Triclinic Ag4Zn2Si2S7O from first principles

This crystal was built from Ag2ZnSiO4 (Pc) by replacing 87.5% of the O by S in an ordered pattern.

Method
r2SCAN: meta-GGA DFT (VASP), gave the structure
HSE06@PBE: hybrid DFT (GPAW), at the r2SCAN geometry

Computing times, on virtual CPUs of a shared Intel Xeon server
Method | k-points | One run
r2SCAN (VASP) | 6×5×4 | not given
mBJ (VASP) | 6×5×4 | not given
HSE06@PBE (GPAW) | 4×3×2 | 12 min on 8 CPUs
One run is the wall time to compute the 16-atom cell from scratch, at fixed geometry with those k-points, plus any analysis of its bands, orbitals and charges, which differs between methods.

The formation energy's elemental references include the S8 molecule.

Structure
Triclinic, P1 (No. 1), with a = 6.361 Å, b = 6.401 Å, c = 7.902 Å, α = 88.6°, β = 89.8°, γ = 89.6°
S (0.165, 0.311, 0.228), (0.671, 0.675, 0.739), (0.143, 0.780, 0.534), (0.635, 0.196, 0.026), (0.603, 0.638, 0.256), (0.587, 0.164, 0.479), (0.095, 0.859, 0.963)
O (0.084, 0.420, 0.801)
Si (0.005, 0.656, 0.762), (0.500, 0.323, 0.247)
Zn (0.507, 0.805, 0.500), (0.002, 0.216, 0.974)
Ag (0.971, 0.114, 0.451), (0.485, 0.832, 0.986), (0.450, 0.330, 0.752), (0.000, 0.680, 0.245)

Properties
Property | Method and value
Band gap (eV) | r2SCAN gives 2.07, HSE06@PBE gives 2.78
Formation energy (eV/atom) | r2SCAN gives −0.730
Volume per atom (Å³) | r2SCAN gives 20.10
Harmonic-mean electron mass (m_e) | r2SCAN gives 0.244

In r2SCAN the gap is nearly direct; the valence edge is mainly S p and Ag d; the conduction edge is mainly S s and Ag s.

Stability
At 0 K, the machine-learned potential MACE-MPA-0+D3(BJ) finds no imaginary vibration in a supercell of 64 atoms. Its r2SCAN energy of mixing from Ag2ZnSiO4 and Ag2ZnSiS4 in the Pc structure is +17 meV/atom.